Relaxed structures: TaNbN2

Biaxial strain was applied to TaNbN2 in the (100) plane. Positive strain is tensile. Indices refer to the conventional cell of the ordered crystal (Pmm2). On the hexagonal axes of the simpler crystal in which Nb and Ta aren't told apart, (100) is of the type {0001}. The atoms and the rest of the lattice relaxed, so that the only stress is the imposed one.

TaNbN2 (Pmm2), -1.2% biaxial strain in the (100) plane, relaxed in PBE (VASP):
{"group": "Pmm2", "cell": {"a": 2.904, "b": 2.921, "c": 15.173}, "sites": [["N", "1a", 0, 0, 0.2224], ["N", "1a", 0, 0, 0.5566], ["N", "1a", 0, 0, 0.8887], ["N", "1b", 0, 0.5, 0.0545], ["N", "1b", 0, 0.5, 0.389], ["N", "1b", 0, 0.5, 0.7221], ["Nb", "1c", 0.5, 0, 0.3335], ["Nb", "1d", 0.5, 0.5, 0.1671], ["Nb", "1d", 0.5, 0.5, 0.5], ["Ta", "1c", 0.5, 0, 0.6662], ["Ta", "1c", 0.5, 0, 0], ["Ta", "1d", 0.5, 0.5, 0.8332]]}

TaNbN2 (Pmm2), +1.2% biaxial strain in the (100) plane, relaxed in PBE (VASP):
{"group": "Pmm2", "cell": {"a": 2.879, "b": 2.992, "c": 15.541}, "sites": [["N", "1a", 0, 0, 0.2224], ["N", "1a", 0, 0, 0.557], ["N", "1a", 0, 0, 0.8886], ["N", "1b", 0, 0.5, 0.0541], ["N", "1b", 0, 0.5, 0.3891], ["N", "1b", 0, 0.5, 0.7221], ["Nb", "1c", 0.5, 0, 0.3336], ["Nb", "1d", 0.5, 0.5, 0.167], ["Nb", "1d", 0.5, 0.5, 0.5003], ["Ta", "1c", 0.5, 0, 0.6663], ["Ta", "1c", 0.5, 0, 0.9997], ["Ta", "1d", 0.5, 0.5, 0.8331]]}

TaNbN2 (Pmm2), +2.4% biaxial strain in the (100) plane, relaxed in PBE (VASP):
{"group": "Pmm2", "cell": {"a": 2.868, "b": 3.028, "c": 15.726}, "sites": [["N", "1a", 0, 0, 0.2224], ["N", "1a", 0, 0, 0.5572], ["N", "1a", 0, 0, 0.8886], ["N", "1b", 0, 0.5, 0.0539], ["N", "1b", 0, 0.5, 0.3892], ["N", "1b", 0, 0.5, 0.7221], ["Nb", "1c", 0.5, 0, 0.3336], ["Nb", "1d", 0.5, 0.5, 0.167], ["Nb", "1d", 0.5, 0.5, 0.5004], ["Ta", "1c", 0.5, 0, 0.6664], ["Ta", "1c", 0.5, 0, 0.9996], ["Ta", "1d", 0.5, 0.5, 0.833]]}

TaNbN2 (Pmm2), +2.4% biaxial strain in the (100) plane, other dimensions held, relaxed in PBE (VASP):
{"group": "Pmm2", "cell": {"a": 2.891, "b": 3.028, "c": 15.726}, "sites": [["N", "1a", 0, 0, 0.2224], ["N", "1a", 0, 0, 0.5573], ["N", "1a", 0, 0, 0.8885], ["N", "1b", 0, 0.5, 0.0538], ["N", "1b", 0, 0.5, 0.3892], ["N", "1b", 0, 0.5, 0.7221], ["Nb", "1c", 0.5, 0, 0.3336], ["Nb", "1d", 0.5, 0.5, 0.167], ["Nb", "1d", 0.5, 0.5, 0.5004], ["Ta", "1c", 0.5, 0, 0.6664], ["Ta", "1c", 0.5, 0, 0.9995], ["Ta", "1d", 0.5, 0.5, 0.833]]}
